Ba2Sr2SO3 (I4/mmm)

This crystal was modelled from BaO (Fm-3m) by replacing 50% of the Ba by Ca in an ordered pattern, then replacing Ca by Sr, then replacing 25% of the O by S in an ordered pattern.

Structure relaxed by HSE06 in a DFT program. Also run on that structure: the hybrid DSH. Relaxed separately: r2SCAN and the machine-learned potential MACE-MPA-0+D3(BJ).

Computing times, on virtual CPUs of a shared AMD EPYC server
Method | k-points | One run
HSE06 | 5×5×5 | 60 s on 2 CPUs
r2SCAN | 5×5×5 | 22 s on 1 CPU
DSH | 3×3×3 | 65 s on 1 CPU
MACE-MPA-0+D3(BJ) | n/a | under 1 s on 1 CPU
One run is the wall time to compute the 8-atom cell from scratch, at fixed geometry with those k-points, plus any analysis of its bands, orbitals and charges, which differs between methods. One run of DSH leaves out the run for its permittivity.

A machine-learned potential finds that this structure, once disturbed, distorts and gains at least 96 meV per atom. DSH is the doubly screened hybrid on PBE, with full exact exchange at short range, a share 1/ε∞ at long range, and a range that follows from the valence electrons' density. By the cell's electronic permittivity in r2SCAN, 1/ε∞ is 25.1%.

data_Ba2Sr2SO3
_symmetry_space_group_name_H-M 'I4/mmm'
_symmetry_Int_Tables_number 139
_cell_length_a 5.808
_cell_length_b 5.808
_cell_length_c 10.758
_cell_angle_alpha 90
_cell_angle_beta 90
_cell_angle_gamma 90
loop_
_atom_site_label
_atom_site_fract_x
_atom_site_fract_y
_atom_site_fract_z
S1 0 0 0
O1 0 0 0.5
O2 0 0.5 0.25
Sr1 0 0 0.272
Ba1 0 0.5 0

Ba has 4 O at 2.69 to 2.90 and 2 S at 2.90 Å; Sr has 5 O at 2.45 to 2.91 and 1 S at 2.93 Å.

Band gap (eV): HSE06 gives 3.06, r2SCAN gives 2.16, DSH gives 4.17
Volume per atom (Å³): HSE06 gives 22.68, r2SCAN gives 22.80, MACE-MPA-0+D3(BJ) gives 22.53
Harmonic-mean electron mass (m_e): r2SCAN gives 0.485

In HSE06 the gap is indirect.

At 0 K, HSE06 finds a vibration that is very soft or unstable.